Relaxed structures: AlB3N3P

Hydrostatic pressure was applied to AlB3N3P. The atoms and the lattice relaxed at each pressure.

AlB3N3P (Pmm2), at 1.5 GPa, relaxed in PBE+D3(BJ) (VASP):
{"group": "Pmm2", "cell": {"a": 2.791, "b": 6.302, "c": 5.002}, "sites": [["Al", "1d", 0.5, 0.5, 0.6541], ["B", "1a", 0, 0, 0.5478], ["B", "1b", 0, 0.5, 0.1516], ["B", "1c", 0.5, 0, 0.9661], ["N", "1b", 0, 0.5, 0.865], ["N", "1c", 0.5, 0, 0.6761], ["N", "1d", 0.5, 0.5, 0.2923], ["P", "1a", 0, 0, 0.1804]]}

AlB3N3P (Pmm2), at 3 GPa, relaxed in PBE+D3(BJ) (VASP):
{"group": "Pmm2", "cell": {"a": 2.786, "b": 6.129, "c": 4.997}, "sites": [["Al", "1d", 0.5, 0.5, 0.6543], ["B", "1a", 0, 0, 0.5474], ["B", "1b", 0, 0.5, 0.152], ["B", "1c", 0.5, 0, 0.9659], ["N", "1b", 0, 0.5, 0.8653], ["N", "1c", 0.5, 0, 0.6757], ["N", "1d", 0.5, 0.5, 0.2926], ["P", "1a", 0, 0, 0.1802]]}

AlB3N3P (Pmm2), at 4.5 GPa, relaxed in PBE+D3(BJ) (VASP):
{"group": "Pmm2", "cell": {"a": 2.781, "b": 5.99, "c": 4.991}, "sites": [["Al", "1d", 0.5, 0.5, 0.654], ["B", "1a", 0, 0, 0.5474], ["B", "1b", 0, 0.5, 0.152], ["B", "1c", 0.5, 0, 0.9659], ["N", "1b", 0, 0.5, 0.8653], ["N", "1c", 0.5, 0, 0.6757], ["N", "1d", 0.5, 0.5, 0.2925], ["P", "1a", 0, 0, 0.1804]]}
